Computed properties of NbMo3As6 (Cm)

NbMo3As6 was derived from Mo2As3 (C2/m) by replacing 25% of the Mo by Nb in an ordered pattern.

Method
The geometry is from r2SCAN (500 eV cutoff) under symmetry constraints. Single-point runs followed with the hybrid HSE06. Values from PBEsol and the machine-learned potential PET-OMAD-S follow a separate relaxation.

Computing times, on virtual CPUs of a shared AMD EPYC server
Method | k-points | One run
r2SCAN | 10×10×10 | 4.8 min on 2 CPUs
PBEsol | 10×10×10 | 3 min on 2 CPUs
HSE06 | 10×10×10 | 6.3 min on 16 CPUs
PET-OMAD-S | n/a | under 1 s on 1 CPU
One run is the wall time to compute the 10-atom cell from scratch, at fixed geometry with those k-points, plus any analysis of its bands, orbitals and charges, which differs between methods.

HSE06 tends to make a metal's bands too wide and its moments too large, so a GGA is often nearer to measurement. The density of states is a broadened average over interpolated bands, and can be 20% or more from the value at the Fermi level itself.

Structure
data_NbMo3As6
_symmetry_space_group_name_H-M 'Cm'
_symmetry_Int_Tables_number 8
_cell_length_a 13.323
_cell_length_b 3.33
_cell_length_c 9.668
_cell_angle_alpha 90
_cell_angle_beta 124.12
_cell_angle_gamma 90
loop_
_atom_site_label
_atom_site_fract_x
_atom_site_fract_y
_atom_site_fract_z
As1 0.9127 0 0.1875
As2 0.0901 0 0.8146
As3 0.6231 0 0.5443
As4 0.373 0 0.4489
As5 0.6052 0 0.1314
As6 0.3977 0 0.8747
Nb1 0.8492 0 0.6324
Mo1 0.1469 0 0.3641
Mo2 0.7514 0 0.8752
Mo3 0.251 0 0.1269

Properties
Method | Formation energy (eV/atom) | Volume per atom (Å³) | Bulk modulus (GPa) | Density of states within 0.4 eV of E_F (states/eV per atom)
r2SCAN | −0.368 | 17.76 | n/a | 0.41
HSE06 | n/a | n/a | n/a | 0.32
PBEsol | −0.366 | 17.20 | n/a | 0.44
PET-OMAD-S | −0.344 | 17.27 | 120 | n/a

It has no band gap in r2SCAN, and the states at the Fermi level are mainly Mo d and As p. It has none in HSE06 either.

Stability
At 0 K, PET-OMAD-S finds no imaginary vibration in a supercell of 80 atoms. Its r2SCAN energy of mixing from Mo2As3 and Nb2As3 in the C2/m structure is −6 meV/atom.